Relaxed structures: Al2S2IBr

Shear strain was applied to Al2S2IBr between [010] and [100]. The strain is the decrease of the right angle between them, in hundredths of a radian. Indices refer to the conventional cell of the ordered crystal (Cm). Only the atoms relaxed in the strained cells.

Al2S2IBr (Cm), relaxed in rVV10 (VASP):
{"group": "Cm", "cell": {"a": 14.314, "b": 3.794, "c": 6.818, "beta": 113.12}, "sites": [["Al", "2a", 0.1455, 0.5, 0.9144], ["Al", "2a", 0.4959, 0.5, 0.0108], ["Br", "2a", 0.4293, 0.5, 0.266], ["I", "2a", 0.2143, 0.5, 0.6295], ["S", "2a", 0.174, 0, 0.1285], ["S", "2a", 0.4684, 0, 0.7968]]}

Al2S2IBr (Cm), relaxed in r2SCAN+D3(BJ) (our DFT code):
{"group": "Cm", "cell": {"a": 14.282, "b": 3.76, "c": 6.85, "beta": 111.92}, "sites": [["Al", "2a", 0.1442, 0.5, 0.9142], ["Al", "2a", 0.497, 0.5, 0.0106], ["Br", "2a", 0.4296, 0.5, 0.2599], ["I", "2a", 0.2146, 0.5, 0.6362], ["S", "2a", 0.1717, 0, 0.1227], ["S", "2a", 0.4703, 0, 0.8023]]}

Al2S2IBr (Cm), relaxed in rev-vdW-DF2 (CP2K):
{"group": "Cm", "cell": {"a": 14.265, "b": 3.77, "c": 6.837, "beta": 111.97}, "sites": [["Al", "2a", 0.1453, 0.5, 0.9144], ["Al", "2a", 0.4956, 0.5, 0.0097], ["Br", "2a", 0.4279, 0.5, 0.2636], ["I", "2a", 0.2168, 0.5, 0.6337], ["S", "2a", 0.1718, 0, 0.1262], ["S", "2a", 0.4701, 0, 0.7983]]}

Al2S2IBr (Cm), +1.2% shear strain between [010] and [100], relaxed in HSE06+D3 (VASP):
6
Lattice="3.7503 0.0231 -0.0009 0.0159 2.4898 6.5072 -1.9176 -7.2766 0.2847" pbc="T T T"
Al 1.821 -7.197 0.376
S 0 -2.137 0.82
Br 1.818 -5.578 1.929
I 1.887 -1.554 4.289
S -0.037 -4.872 5.554
Al 1.892 0.216 5.994

Al2S2IBr (Cm), +1.2% shear strain between [010] and [100], relaxed in rVV10 (VASP):
6
Lattice="3.7951 0.0228 0 0.0161 2.6874 6.266 -1.9405 -7.1684 0.0134" pbc="T T T"
Al 1.845 -7.058 0.081
S 0.001 -2.145 0.809
Br 1.845 -5.418 1.679
I 1.899 -1.365 3.95
S -0.035 -4.563 5.006
Al 1.915 0.385 5.733

Al2S2IBr (Cm), +1.2% shear strain between [010] and [100], relaxed in r2SCAN+D3(BJ) (our DFT code):
6
Lattice="3.7609 0.0227 -0.0002 0.016 2.626 6.3255 -1.923 -7.1514 0.0765" pbc="T T T"
Al 1.828 -7.058 0.143
S 0 -2.131 0.802
Br 1.829 -5.441 1.711
I 1.882 -1.382 4.056
S -0.035 -4.609 5.147
Al 1.897 0.353 5.804

Al2S2IBr (Cm), +1.2% shear strain between [010] and [100], relaxed in rev-vdW-DF2 (CP2K):
6
Lattice="3.7695 0.0227 -0.0002 0.016 2.6204 6.3139 -1.9274 -7.1454 0.08" pbc="T T T"
Al 1.832 -7.035 0.142
S 0 -2.12 0.822
Br 1.835 -5.402 1.734
I 1.884 -1.422 4.034
S -0.035 -4.615 5.118
Al 1.902 0.335 5.795

Al2S2IBr (Cm), +2.4% shear strain between [010] and [100], relaxed in HSE06+D3 (VASP):
6
Lattice="3.7503 0.0462 -0.0018 0.032 2.4898 6.5072 -1.96 -7.2881 0.2852" pbc="T T T"
Al 1.767 -7.186 0.376
S 0 -2.137 0.82
Br 1.761 -5.567 1.929
I 1.898 -1.541 4.288
S -0.074 -4.872 5.554
Al 1.909 0.228 5.994

Al2S2IBr (Cm), +2.4% shear strain between [010] and [100], relaxed in rVV10 (VASP):
6
Lattice="3.7951 0.0455 -0.0001 0.0323 2.6874 6.266 -1.9834 -7.1797 0.0134" pbc="T T T"
Al 1.792 -7.046 0.081
S 0.001 -2.145 0.808
Br 1.794 -5.408 1.679
I 1.898 -1.353 3.95
S -0.07 -4.563 5.006
Al 1.933 0.397 5.733

Al2S2IBr (Cm), +2.4% shear strain between [010] and [100], relaxed in r2SCAN+D3(BJ) (our DFT code):
6
Lattice="3.7609 0.0454 -0.0005 0.032 2.626 6.3255 -1.9656 -7.1628 0.0767" pbc="T T T"
Al 1.775 -7.047 0.143
S 0 -2.131 0.802
Br 1.778 -5.43 1.711
I 1.884 -1.37 4.055
S -0.07 -4.609 5.147
Al 1.914 0.365 5.804

Al2S2IBr (Cm), +2.4% shear strain between [010] and [100], relaxed in rev-vdW-DF2 (CP2K):
6
Lattice="3.7695 0.0454 -0.0005 0.0321 2.6204 6.3139 -1.9701 -7.1568 0.0801" pbc="T T T"
Al 1.78 -7.024 0.142
S 0.001 -2.12 0.822
Br 1.785 -5.392 1.735
I 1.883 -1.41 4.033
S -0.07 -4.615 5.118
Al 1.919 0.347 5.794

Al2S2IBr (Cm), +3.6% shear strain between [010] and [100], relaxed in HSE06+D3 (VASP):
6
Lattice="3.7503 0.0693 -0.0027 0.048 2.4897 6.5072 -2.0025 -7.2997 0.2856" pbc="T T T"
Al 1.713 -7.175 0.377
S 0 -2.138 0.82
Br 1.702 -5.556 1.93
I 1.911 -1.527 4.285
S -0.111 -4.872 5.555
Al 1.926 0.239 5.993

Al2S2IBr (Cm), +3.6% shear strain between [010] and [100], relaxed in rVV10 (VASP):
6
Lattice="3.7951 0.0683 -0.0001 0.0485 2.6874 6.266 -2.0264 -7.1911 0.0134" pbc="T T T"
Al 1.74 -7.036 0.081
S 0.001 -2.145 0.808
Br 1.744 -5.397 1.679
I 1.897 -1.34 3.949
S -0.105 -4.563 5.006
Al 1.95 0.409 5.733

Al2S2IBr (Cm), +3.6% shear strain between [010] and [100], relaxed in r2SCAN+D3(BJ) (our DFT code):
6
Lattice="3.7609 0.0681 -0.0007 0.0481 2.626 6.3255 -2.0082 -7.1741 0.0768" pbc="T T T"
Al 1.723 -7.036 0.143
S 0 -2.131 0.802
Br 1.726 -5.42 1.711
I 1.886 -1.357 4.054
S -0.105 -4.609 5.148
Al 1.931 0.376 5.804

Al2S2IBr (Cm), +3.6% shear strain between [010] and [100], relaxed in rev-vdW-DF2 (CP2K):
6
Lattice="3.7695 0.0681 -0.0007 0.0482 2.6204 6.3139 -2.0127 -7.1681 0.0803" pbc="T T T"
Al 1.727 -7.013 0.142
S 0.001 -2.12 0.822
Br 1.733 -5.381 1.735
I 1.884 -1.398 4.032
S -0.105 -4.616 5.118
Al 1.937 0.358 5.795
